Relaxed structures: Cd2GeAs4

In Cd2GeAs4, one As atom in 16 (3-fold site) was replaced by Al, Zn or Ga. All runs used one cell of 28 atoms, in which the atoms and the lattice relaxed.

Al substituting for As (3-fold site) in Cd2GeAs4 (Pnma), 1 in 16, relaxed in r2SCAN:
28
Lattice="7.2402 0 -0.0217 0 7.5647 0 -0.0382 0 12.8564" pbc="T T T"
As 6.589 5.674 0.413
As 4.454 1.891 1.005
Ge 4.245 5.674 1.021
Cd 0.739 0.114 1.596
Cd 0.739 3.668 1.596
As 3.346 0.072 2.229
As 3.346 3.711 2.229
As 6.978 3.864 4.052
As 6.978 7.483 4.052
Cd 4.366 0.076 4.744
Cd 4.366 3.707 4.744
Al 0.13 1.891 5.303
Ge 0.609 5.674 5.431
As 2.968 5.674 6.004
As 4.257 1.891 6.896
As 6.423 5.674 7.439
Ge 6.635 1.891 7.586
Cd 2.91 3.898 8.108
Cd 2.91 7.449 8.108
As 0.285 3.886 8.734
As 0.285 7.461 8.734
As 3.896 3.852 10.62
As 3.896 7.495 10.62
Cd 6.523 3.951 11.185
Cd 6.523 7.396 11.185
Ge 3.001 1.891 11.824
As 2.79 5.674 11.846
As 0.64 1.891 12.38

Al substituting for As (3-fold site) in Cd2GeAs4 (Pnma), 1 in 16, relaxed in PBEsol:
28
Lattice="7.1173 0 -0.0315 0 7.5283 0 -0.0551 0 12.7705" pbc="T T T"
As 6.519 5.646 0.455
As 4.44 1.882 0.974
Ge 4.162 5.646 1.035
Cd 0.714 0.184 1.572
Cd 0.714 3.58 1.572
As 3.286 0.106 2.22
As 3.286 3.658 2.22
As 6.839 3.829 3.992
As 6.839 7.464 3.992
Cd 4.275 0.153 4.722
Cd 4.275 3.611 4.722
Al 0.179 1.882 5.289
Ge 0.586 5.646 5.374
As 2.957 5.646 5.915
As 4.13 1.882 6.9
As 6.24 5.646 7.348
Ge 6.511 1.882 7.556
Cd 2.862 3.946 8.047
Cd 2.862 7.346 8.047
As 0.27 3.903 8.677
As 0.27 7.39 8.677
As 3.82 3.868 10.542
As 3.82 7.424 10.542
Cd 6.415 4.002 11.105
Cd 6.415 7.29 11.105
Ge 2.947 1.882 11.721
As 2.666 5.646 11.79
As 0.572 1.882 12.236

Al substituting for As (3-fold site) in Cd2GeAs4 (Pnma), 1 in 16, relaxed in HISS:
28
Lattice="7.2215 0 -0.0149 0 7.5273 0 -0.0262 0 12.7884" pbc="T T T"
As 6.565 5.645 0.388
As 4.42 1.882 1.002
Ge 4.244 5.645 1.016
Cd 0.735 0.085 1.596
Cd 0.735 3.678 1.596
As 3.341 0.065 2.207
As 3.341 3.699 2.207
As 6.956 3.857 4.042
As 6.956 7.434 4.042
Cd 4.35 0.052 4.713
Cd 4.35 3.711 4.713
Al 0.098 1.882 5.266
Ge 0.616 5.645 5.404
As 2.953 5.645 5.992
As 4.272 1.882 6.855
As 6.437 5.645 7.403
Ge 6.627 1.882 7.552
Cd 2.919 3.864 8.083
Cd 2.919 7.427 8.083
As 0.292 3.864 8.676
As 0.292 7.427 8.676
As 3.895 3.828 10.583
As 3.895 7.463 10.583
Cd 6.52 3.903 11.123
Cd 6.52 7.388 11.123
Ge 3.001 1.882 11.772
As 2.82 5.645 11.794
As 0.661 1.882 12.342

Al substituting for As (3-fold site) in Cd2GeAs4 (Pnma), 1 in 16, relaxed in HSE06:
28
Lattice="7.2636 0 -0.0152 0 7.5642 0 -0.0268 0 12.8672" pbc="T T T"
As 6.613 5.673 0.401
As 4.459 1.891 1.003
Ge 4.27 5.673 1.02
Cd 0.75 0.098 1.599
Cd 0.75 3.684 1.599
As 3.364 0.071 2.226
As 3.364 3.711 2.226
As 7 3.876 4.059
As 7 7.471 4.059
Cd 4.386 0.063 4.746
Cd 4.386 3.719 4.746
Al 0.093 1.891 5.3
Ge 0.623 5.673 5.443
As 2.982 5.673 6.024
As 4.293 1.891 6.904
As 6.46 5.673 7.447
Ge 6.664 1.891 7.602
Cd 2.929 3.888 8.127
Cd 2.929 7.459 8.127
As 0.294 3.889 8.735
As 0.294 7.457 8.735
As 3.914 3.852 10.643
As 3.914 7.494 10.643
Cd 6.549 3.934 11.195
Cd 6.549 7.412 11.195
Ge 3.015 1.891 11.845
As 2.821 5.673 11.87
As 0.653 1.891 12.407

Zn substituting for As (3-fold site) in Cd2GeAs4 (Pnma), 1 in 16, relaxed in r2SCAN:
28
Lattice="7.2465 0 -0.0036 0 7.595 0 -0.0068 0 12.7643" pbc="T T T"
As 6.578 5.696 0.384
As 4.46 1.899 1.018
Ge 4.24 5.696 1.013
Cd 0.736 0.068 1.644
Cd 0.736 3.729 1.644
As 3.355 0.062 2.228
As 3.355 3.735 2.228
As 7.028 3.863 4.094
As 7.028 7.529 4.094
Cd 4.442 0.017 4.714
Cd 4.442 3.78 4.714
Zn 0.297 1.899 5.24
Ge 0.632 5.696 5.372
As 2.972 5.696 6.022
As 4.279 1.899 6.771
As 6.441 5.696 7.42
Ge 6.653 1.899 7.458
Cd 2.893 3.855 8.03
Cd 2.893 7.537 8.03
As 0.261 3.866 8.663
As 0.261 7.526 8.663
As 3.901 3.854 10.527
As 3.901 7.538 10.527
Cd 6.536 3.916 11.134
Cd 6.536 7.477 11.134
As 2.815 5.696 11.741
Ge 3.019 1.899 11.763
As 0.665 1.899 12.381

Zn substituting for As (3-fold site) in Cd2GeAs4 (Pnma), 1 in 16, relaxed in PBEsol:
28
Lattice="7.1065 0 -0.0129 0 7.544 0 -0.0231 0 12.7289" pbc="T T T"
As 6.484 5.658 0.426
As 4.44 1.886 0.994
Ge 4.135 5.658 1.03
Cd 0.698 0.134 1.627
Cd 0.698 3.638 1.627
As 3.281 0.098 2.225
As 3.281 3.674 2.225
As 6.879 3.807 4.051
As 6.879 7.51 4.051
Cd 4.329 0.077 4.703
Cd 4.329 3.695 4.703
Zn 0.362 1.886 5.263
Ge 0.598 5.658 5.34
As 2.946 5.658 5.975
As 4.156 1.886 6.783
Ge 6.542 1.886 7.441
As 6.244 5.658 7.362
Cd 2.841 3.876 8.006
Cd 2.841 7.44 8.006
As 0.244 3.877 8.648
As 0.244 7.439 8.648
As 3.817 3.861 10.49
As 3.817 7.455 10.49
Cd 6.426 3.972 11.09
Cd 6.426 7.344 11.09
Ge 2.961 1.886 11.712
As 2.68 5.658 11.723
As 0.59 1.886 12.296

Ga substituting for As (3-fold site) in Cd2GeAs4 (Pnma), 1 in 16, relaxed in r2SCAN:
28
Lattice="7.2468 0 -0.0218 0 7.5567 0 -0.0384 0 12.847" pbc="T T T"
As 6.596 5.668 0.416
As 4.459 1.889 1.004
Ge 4.249 5.668 1.019
Cd 0.738 0.121 1.599
Cd 0.738 3.657 1.599
As 3.348 0.072 2.226
As 3.348 3.707 2.226
As 6.98 3.85 4.053
As 6.98 7.485 4.053
Cd 4.368 0.071 4.737
Cd 4.368 3.707 4.737
Ga 0.119 1.889 5.33
Ge 0.606 5.668 5.422
As 2.964 5.668 5.996
As 4.262 1.889 6.888
As 6.43 5.668 7.43
Ge 6.626 1.889 7.589
Cd 2.918 3.897 8.1
Cd 2.918 7.438 8.1
As 0.291 3.881 8.722
As 0.291 7.454 8.722
As 3.904 3.849 10.61
As 3.904 7.486 10.61
Cd 6.532 3.947 11.174
Cd 6.532 7.388 11.174
Ge 3.008 1.889 11.813
As 2.795 5.668 11.835
As 0.646 1.889 12.368

Ga substituting for As (3-fold site) in Cd2GeAs4 (Pnma), 1 in 16, relaxed in PBEsol:
28
Lattice="7.1305 0 -0.0282 0 7.5217 0 -0.0494 0 12.7592" pbc="T T T"
As 6.531 5.641 0.461
As 4.448 1.88 0.975
Ge 4.171 5.641 1.035
Cd 0.717 0.188 1.573
Cd 0.717 3.573 1.573
As 3.29 0.106 2.218
As 3.29 3.655 2.218
As 6.849 3.819 3.994
As 6.849 7.464 3.994
Cd 4.281 0.143 4.715
Cd 4.281 3.618 4.715
Ga 0.137 1.88 5.31
Ge 0.584 5.641 5.366
As 2.955 5.641 5.909
As 4.149 1.88 6.893
As 6.258 5.641 7.345
Ge 6.518 1.88 7.563
Cd 2.881 3.943 8.04
Cd 2.881 7.339 8.04
As 0.285 3.9 8.665
As 0.285 7.383 8.665
As 3.838 3.865 10.532
As 3.838 7.417 10.532
Cd 6.436 3.997 11.096
Cd 6.436 7.285 11.096
Ge 2.962 1.88 11.71
As 2.682 5.641 11.779
As 0.586 1.88 12.222

Ga substituting for As (3-fold site) in Cd2GeAs4 (Pnma), 1 in 16, relaxed in HISS:
28
Lattice="7.2286 0 -0.0148 0 7.5195 0 -0.0261 0 12.7801" pbc="T T T"
As 6.572 5.64 0.39
As 4.425 1.88 1.001
Ge 4.249 5.64 1.013
Cd 0.735 0.09 1.6
Cd 0.735 3.67 1.6
As 3.344 0.064 2.204
As 3.344 3.695 2.204
As 6.959 3.845 4.043
As 6.959 7.435 4.043
Cd 4.351 0.049 4.707
Cd 4.351 3.711 4.707
Ga 0.09 1.88 5.288
Ge 0.613 5.64 5.397
As 2.95 5.64 5.986
As 4.277 1.88 6.849
As 6.444 5.64 7.396
Ge 6.621 1.88 7.551
Cd 2.926 3.862 8.076
Cd 2.926 7.417 8.076
As 0.298 3.859 8.665
As 0.298 7.421 8.665
As 3.903 3.825 10.574
As 3.903 7.454 10.574
Cd 6.53 3.897 11.114
Cd 6.53 7.382 11.114
Ge 3.007 1.88 11.762
As 2.827 5.64 11.784
As 0.667 1.88 12.332

Ga substituting for As (3-fold site) in Cd2GeAs4 (Pnma), 1 in 16, relaxed in HSE06:
28
Lattice="7.271 0 -0.0147 0 7.5597 0 -0.0258 0 12.8579" pbc="T T T"
As 6.62 5.67 0.402
As 4.464 1.89 1.002
Ge 4.275 5.67 1.018
Cd 0.75 0.101 1.602
Cd 0.75 3.679 1.602
As 3.367 0.07 2.223
As 3.367 3.709 2.223
As 7.003 3.868 4.06
As 7.003 7.471 4.06
Cd 4.389 0.057 4.741
Cd 4.389 3.723 4.741
Ga 0.095 1.89 5.32
Ge 0.621 5.67 5.435
As 2.979 5.67 6.019
As 4.297 1.89 6.897
As 6.468 5.67 7.439
Ge 6.658 1.89 7.601
Cd 2.937 3.888 8.121
Cd 2.937 7.452 8.121
As 0.298 3.885 8.724
As 0.298 7.454 8.724
As 3.922 3.85 10.635
As 3.922 7.489 10.635
Cd 6.558 3.93 11.185
Cd 6.558 7.409 11.185
Ge 3.02 1.89 11.835
As 2.827 5.67 11.86
As 0.659 1.89 12.398
